Hexagonal Sr3Co8Al from first principles

The starting structure is that of Tb3Ni8Al (P63/mmc), with Ni replaced by Co, and Tb replaced by Sr.

Method
VASP relaxed the atoms and the lattice in PBE, with PBE PAW potentials (Al, Co, Sr_sv), a 520 eV cutoff, Gaussian smearing of 0.1 eV and 6×6×2 k-points along the computed cell's own vectors. The spins are collinear and spin–orbit coupling is left out, so no moment has an orbital part. An atom's moment is the part within a sphere round it, so the atoms' moments needn't add up to the cell's. In a test, such moments on V to Ni lay typically 0.2 to 0.4 μB from measured ordered moments.

Computing times, on virtual CPUs of a shared server
Method | k-points | Work | Runs | Total CPU time
PBE (VASP) | 6×6×2 | 1 cell of 24 atoms, relaxed | 2 | 2.6 h
A total includes any relaxation, mostly from another method's geometry, and further runs for band edges, spin states, other properties or references, whose cells and meshes can differ.

The PBE formation energy is against the pure elements, each relaxed by the same method, and has no fitted corrections. In a test on known compounds, such values lay typically 0.05 eV per atom from measured enthalpies, and over 0.18 in one case of ten.

Structure
The crystal is hexagonal (P63/mmc). Its 24-atom cell in fractional coordinates:
a, b, c = 5.344, 5.344, 16.17 Å; α, β, γ = 90°, 90°, 120°
Al 0 0 0
Al 0 0 0.5
Co 0.8369 0.6737 0.8641
Co 0.3263 0.1631 0.8641
Co 0.8369 0.1631 0.8641
Co 0.1631 0.3263 0.1359
Co 0.6737 0.8369 0.1359
Co 0.1631 0.8369 0.1359
Co 0.1631 0.3263 0.3641
Co 0.6737 0.8369 0.3641
Co 0.1631 0.8369 0.3641
Co 0.8369 0.6737 0.6359
Co 0.3263 0.1631 0.6359
Co 0.8369 0.1631 0.6359
Co 0.6667 0.3333 0.75
Co 0.3333 0.6667 0.25
Co 0 0 0.75
Co 0 0 0.25
Sr 0.6667 0.3333 0.459
Sr 0.3333 0.6667 0.541
Sr 0.3333 0.6667 0.959
Sr 0.6667 0.3333 0.041
Sr 0.6667 0.3333 0.25
Sr 0.3333 0.6667 0.75

Spin moments in μB, in the same order of atoms:
PBE: −0.06 −0.06 1.35 1.35 1.35 1.35 1.35 1.35 1.35 1.35 1.35 1.35 1.35 1.35 1.69 1.69 1.77 1.77 −0.10 −0.10 −0.10 −0.10 −0.08 −0.08

Results
Property | Method and value
Net spin moment of the 24-atom cell | PBE gives 20.57 μB
Formation energy | PBE gives 0.217 eV/atom
Volume | PBE gives 16.66 Å³ per atom

In PBE the state given has parallel spins, and no gap or one of under 0.1 eV. Its spins started with sizes of 2.5 μB on Co. The crystal was relaxed from a start with parallel spins. No other order was tried, so the true one is left open. The relaxation kept the symmetry of the atoms and their starting spins. Any distortions of under 0.02 Å were then averaged out.

As the formation energy is positive, the crystal is unstable against its elements in this method.